Relaxed structures: La2Ti2O7

Shear strain was applied to La2Ti2O7 between [010] and [100]. The strain is the decrease of the right angle between them, in hundredths of a radian. Only the atoms relaxed in the strained cells.

La2Ti2O7 (Cmc21), relaxed in r2SCAN:
{"group": "Cmc2_1", "cell": {"a": 3.909, "b": 25.591, "c": 5.579}, "sites": [["La", "4a", 0, 0.2978, 0.8395], ["La", "4a", 0, 0.4475, 0.2564], ["O", "4a", 0, 0.011, 0.52], ["O", "4a", 0, 0.0923, 0.9402], ["O", "4a", 0, 0.1169, 0.4479], ["O", "4a", 0, 0.2024, 0.0633], ["O", "4a", 0, 0.2194, 0.5832], ["O", "4a", 0, 0.3464, 0.257], ["O", "4a", 0, 0.4503, 0.73], ["Ti", "4a", 0, 0.0607, 0.2594], ["Ti", "4a", 0, 0.163, 0.7986]]}

La2Ti2O7 (Cmc21), +1.2% shear strain between [010] and [100], relaxed in r2SCAN:
{"group": "P2_1", "cell": {"a": 3.914, "b": 5.571, "c": 12.925, "beta": 98.02}, "sites": [["La", "2a", 0.2968, 0.6611, 0.5955], ["La", "2a", 0.4451, 0.244, 0.8948], ["O", "2a", 0.0131, 0.9793, 0.022], ["O", "2a", 0.0916, 0.5597, 0.1846], ["O", "2a", 0.1114, 0.0515, 0.2336], ["O", "2a", 0.2035, 0.437, 0.405], ["O", "2a", 0.2178, 0.9175, 0.4388], ["O", "2a", 0.3482, 0.2427, 0.6928], ["O", "2a", 0.4518, 0.7692, 0.9007], ["Ti", "2a", 0.0592, 0.2405, 0.1212], ["Ti", "2a", 0.1652, 0.7018, 0.3258]]}

La2Ti2O7 (Cmc21), +1.2% shear strain between [010] and [100], relaxed in PBEsol:
{"group": "P2_1", "cell": {"a": 3.892, "b": 5.529, "c": 12.838, "beta": 98.03}, "sites": [["La", "2a", 0.2962, 0.661, 0.5942], ["La", "2a", 0.445, 0.245, 0.8946], ["O", "2a", 0.0132, 0.9747, 0.0219], ["O", "2a", 0.0915, 0.5603, 0.1841], ["O", "2a", 0.1114, 0.0503, 0.234], ["O", "2a", 0.2039, 0.4367, 0.406], ["O", "2a", 0.2184, 0.9194, 0.4396], ["O", "2a", 0.3481, 0.2449, 0.693], ["O", "2a", 0.4522, 0.7683, 0.9016], ["Ti", "2a", 0.0587, 0.2403, 0.1205], ["Ti", "2a", 0.1644, 0.7035, 0.3256]]}

La2Ti2O7 (Cmc21), +2.4% shear strain between [010] and [100], relaxed in r2SCAN:
{"group": "P2_1", "cell": {"a": 3.914, "b": 5.571, "c": 12.903, "beta": 97.35}, "sites": [["La", "2a", 0.296, 0.661, 0.5956], ["La", "2a", 0.4429, 0.244, 0.8949], ["O", "2a", 0.0152, 0.9796, 0.022], ["O", "2a", 0.0909, 0.5599, 0.1846], ["O", "2a", 0.1061, 0.0517, 0.2337], ["O", "2a", 0.2044, 0.4367, 0.4049], ["O", "2a", 0.2162, 0.9173, 0.4388], ["O", "2a", 0.3501, 0.2426, 0.6928], ["O", "2a", 0.4531, 0.7692, 0.9006], ["Ti", "2a", 0.0578, 0.2406, 0.1213], ["Ti", "2a", 0.1673, 0.7017, 0.3259]]}

La2Ti2O7 (Cmc21), +2.4% shear strain between [010] and [100], relaxed in PBEsol:
{"group": "P2_1", "cell": {"a": 3.892, "b": 5.529, "c": 12.815, "beta": 97.36}, "sites": [["La", "2a", 0.2954, 0.6609, 0.5943], ["La", "2a", 0.4428, 0.2451, 0.8947], ["O", "2a", 0.0155, 0.975, 0.0219], ["O", "2a", 0.0909, 0.5605, 0.1841], ["O", "2a", 0.106, 0.0505, 0.2342], ["O", "2a", 0.2048, 0.4364, 0.406], ["O", "2a", 0.217, 0.9192, 0.4397], ["O", "2a", 0.3496, 0.2447, 0.693], ["O", "2a", 0.4536, 0.7683, 0.9015], ["Ti", "2a", 0.0571, 0.2405, 0.1206], ["Ti", "2a", 0.1659, 0.7033, 0.3257]]}

La2Ti2O7 (Cmc21), +3.6% shear strain between [010] and [100], relaxed in r2SCAN:
{"group": "P2_1", "cell": {"a": 3.914, "b": 5.571, "c": 12.881, "beta": 96.67}, "sites": [["La", "2a", 0.2953, 0.6606, 0.5956], ["La", "2a", 0.4408, 0.2441, 0.895], ["O", "2a", 0.0173, 0.9801, 0.022], ["O", "2a", 0.0902, 0.5602, 0.1845], ["O", "2a", 0.101, 0.0521, 0.2339], ["O", "2a", 0.2052, 0.4362, 0.4048], ["O", "2a", 0.2146, 0.917, 0.4388], ["O", "2a", 0.3518, 0.2426, 0.693], ["O", "2a", 0.4545, 0.7693, 0.9005], ["Ti", "2a", 0.0565, 0.2408, 0.1215], ["Ti", "2a", 0.1688, 0.7013, 0.3259]]}

La2Ti2O7 (Cmc21), +3.6% shear strain between [010] and [100], relaxed in PBEsol:
{"group": "P2_1", "cell": {"a": 3.893, "b": 5.529, "c": 12.793, "beta": 96.68}, "sites": [["La", "2a", 0.2947, 0.6604, 0.5943], ["La", "2a", 0.4407, 0.245, 0.8948], ["O", "2a", 0.0177, 0.9756, 0.0219], ["O", "2a", 0.0902, 0.5609, 0.184], ["O", "2a", 0.1007, 0.051, 0.2344], ["O", "2a", 0.2057, 0.4359, 0.4058], ["O", "2a", 0.2156, 0.9189, 0.4397], ["O", "2a", 0.3512, 0.2447, 0.6932], ["O", "2a", 0.4549, 0.7684, 0.9014], ["Ti", "2a", 0.0556, 0.2406, 0.1208], ["Ti", "2a", 0.1673, 0.7029, 0.3257]]}
